Sr2GeMnO6 (P-3m1)

This crystal was modelled from Sr2PbMnO6 (P3m1; itself made from BaMnO3 by substitution) by replacing Pb by Ge.

PBEsol: plane-wave DFT, gave the structure
PBE0: hybrid DFT, at the PBEsol geometry
CHGNet 0.3.0: machine-learned potential, relaxed for itself

Computing times, on virtual CPUs of a shared Intel Xeon (Granite Rapids) server
Method | k-points | One run
PBEsol | 5×5×4 | 20 s on 1 CPU
PBE0 | 3×3×3 | 2 min on 2 CPUs
CHGNet 0.3.0 | n/a | under 1 s on 1 CPU
One run is the wall time to compute the 10-atom cell from scratch, at fixed geometry with those k-points, plus any analysis of its bands, orbitals and charges, which differs between methods.

A machine-learned potential finds that this structure, once disturbed, distorts and gains at least 25 meV per atom. The formation energy's elemental references include antiferromagnetic fcc Mn. Bulk Sr2GeMnO6 was computed with parallel spins. At its relaxed geometry under PBEsol, the lower of two antiparallel starts ends about 25 meV per magnetic atom lower, so the moment, gap and stability given are not the ground state's.

The crystal is trigonal (P-3m1). Its primitive cell in extended XYZ format, in Å:
10
Lattice="5.4366 0 0 -2.7183 4.7082 0 0 0 4.8293" pbc="T T T"
O -1.446 3.974 3.464
O 0 1.469 3.464
O 1.446 3.974 3.464
O 4.165 0.734 1.068
O 2.718 3.239 1.068
O 1.272 0.734 1.068
Mn 0 0 2.266
Sr 2.718 1.569 3.344
Sr 0 3.139 1.188
Ge 0 0 4.681

At 0 K, PBEsol finds it unstable against strain.

Property | Method and value
Band gap (eV) | PBEsol gives 1.31, PBE0 gives 4.75
Formation energy (eV/atom) | PBEsol gives −2.266
Spin moment per atom (μB) | PBEsol gives 0.30, PBE0 gives 0.30
Volume per atom (Å³) | PBEsol gives 12.36, CHGNet 0.3.0 gives 13.15
Harmonic-mean hole mass (m_e) | PBEsol gives 2.81

In PBEsol the valence edge is mainly Mn d and O p; the conduction edge is mainly Mn d.